Crystal record: Tl2SCl4Br2 (I4/mmm)

Tl2SCl4Br2 was derived from Cs2SCl4Br2 (I4/mmm) by replacing Cs by Tl.

We optimised the atoms and lattice with plane-wave HSE06 in VASP, keeping the symmetry. For comparison we relaxed it with r2SCAN (VASP) and the machine-learned potential PET-OMat-S.

Computing times, on virtual CPUs of a shared Intel Xeon server
Method | k-points | One run
HSE06 (VASP) | 2×2×2 | not given
r2SCAN (VASP) | 5×5×5 | not given
SCAN (GPAW) | 5×5×5 | 2.9 min on 4 CPUs
DD-RSH-CAM (VASP) | 3×3×3 | not given
PET-OMat-S | n/a | under 1 s on 1 CPU
One run is the wall time to compute the 9-atom cell from scratch, at fixed geometry with those k-points, plus any analysis of its bands, orbitals and charges, which differs between methods. One run of DD-RSH-CAM (VASP) leaves out the run for its permittivity. Semilocal runs correct the energies, forces and stresses of HSE06 (VASP) for a coarse k-mesh, and a single run's time leaves them out.

Spin-orbit coupling is left out of the properties listed below, though the crystal holds Tl. The formation energy's elemental references include the Br2 molecule and the S8 molecule. The HSE06 k-mesh is coarse, which can put its gap about 0.05 eV off.

Property | HSE06 | r2SCAN | PET-OMat-S
Band gap (eV) | 2.53 | 1.83 | n/a
Formation energy (eV/atom) | −0.478 | −0.641 | −0.665
Volume per atom (Å³) | 28.69 | 27.45 | 29.31
Bulk modulus (GPa) | 14 | 20 | n/a

In HSE06 the gap is indirect; the valence edge is mainly Br p and Cl p; the conduction edge is mainly S p and Br p. Local-orbital LDA in the program SIESTA disagrees on the formation energy, giving −1.042 eV/atom. LDA in the program GPAW disagrees on the volume per atom, giving 24.08 Å³.

At 0 K, PBEsol in the program VASP finds a vibration that is very soft or unstable, though local-orbital LDA in the program SIESTA finds no imaginary vibration at the zone centre.

The crystal is tetragonal (I4/mmm). Its primitive cell in extended XYZ format, in Å:
9
Lattice="-3.5646 3.5646 5.0808 3.5646 -3.5646 5.0808 3.5646 3.5646 -5.0808" pbc="T T T"
S 0 0 0
Cl 1.627 1.627 0
Cl 1.938 1.938 5.081
Cl 1.938 -1.938 5.081
Cl -1.938 1.938 5.081
Br 0 0 2.476
Br 0 0 7.685
Tl 0 3.565 2.54
Tl 3.565 0 2.54